MgSnS3 (C2/c)

MgSnS3 was derived from MgSiO3 (C2/c) by replacing O by S, then replacing Si by Sn.

How was it computed?
VASP relaxed the cell in r2SCAN, with PBE PAW potentials (Mg, S, Sn_d), a 500 eV cutoff, Gaussian smearing of 0.02 eV. That geometry also served for the hybrid HSE06 (VASP).

Computing times, on virtual CPUs of a shared AMD EPYC server
Method | k-points | One run
r2SCAN (VASP) | 3×3×4 | not given
r2SCAN (GPAW) | 3×3×4 | 14 min on 8 CPUs
SCAN (VASP) | 3×3×4 | not given
TASK (VASP) | 3×3×4 | not given
r2SCAN0 (VASP) | 2×2×2 | not given
HSE06 (VASP) | 2×2×3 | not given
One run is the wall time to compute the 20-atom cell from scratch, at fixed geometry with those k-points, plus any analysis of its bands, orbitals and charges, which differs between methods. Semilocal runs correct the energies, forces and stresses of HSE06 (VASP) for a coarse k-mesh, and a single run's time leaves them out.

The formation energy's elemental references include the S8 molecule. The HSE06 k-mesh is coarse, which can put its gap about 0.05 eV off.

What does the calculation predict?
Method | Band gap (eV) | Formation energy (eV/atom) | Volume per atom (Å³) | Harmonic-mean electron mass (m_e)
r2SCAN | 1.51 | −0.901 | 22.92 | 0.268
HSE06 | 2.10 | n/a | n/a | n/a

In r2SCAN the gap is nearly direct; the valence edge is mainly S p; the conduction edge is mainly S p, Sn s and S s. r2SCAN0 typically makes a semiconductor's gap 0.7 eV too wide. The hybrid r2SCAN0 in the program VASP disagrees on the band gap, giving 3.04 eV. TASK in the program VASP disagrees on the harmonic-mean electron mass, giving 0.414 m_e.

What is known of its stability?
At 0 K, the machine-learned potential MACE-MPA-0 finds no imaginary vibration in a supercell of 40 atoms.

Where are the atoms?
The crystal is monoclinic (C2/c). Its primitive cell in extended XYZ format, in Å:
20
Lattice="6.189 -5.7069 0.0402 6.189 5.7069 0.0402 -1.3662 0 6.4816" pbc="T T T"
S 6.901 -3.001 3.949
S 4.111 3.001 2.613
S 3.427 -3.001 5.854
S 7.584 3.001 0.708
S 1.15 0.964 0.829
S 9.862 -0.964 5.733
S 10.545 0.964 2.492
S 0.466 -0.964 4.07
S 7.601 -0.958 0.743
S 3.411 0.958 5.819
S 4.094 -0.958 2.578
S 6.918 0.958 3.984
Mg 5.164 -4.595 4.901
Mg 5.847 4.595 1.661
Mg 5.164 2.769 4.901
Mg 5.847 -2.769 1.661
Sn 7.539 -1.088 5.159
Sn 3.473 1.088 1.403
Sn 2.79 -1.088 4.643
Sn 8.222 1.088 1.919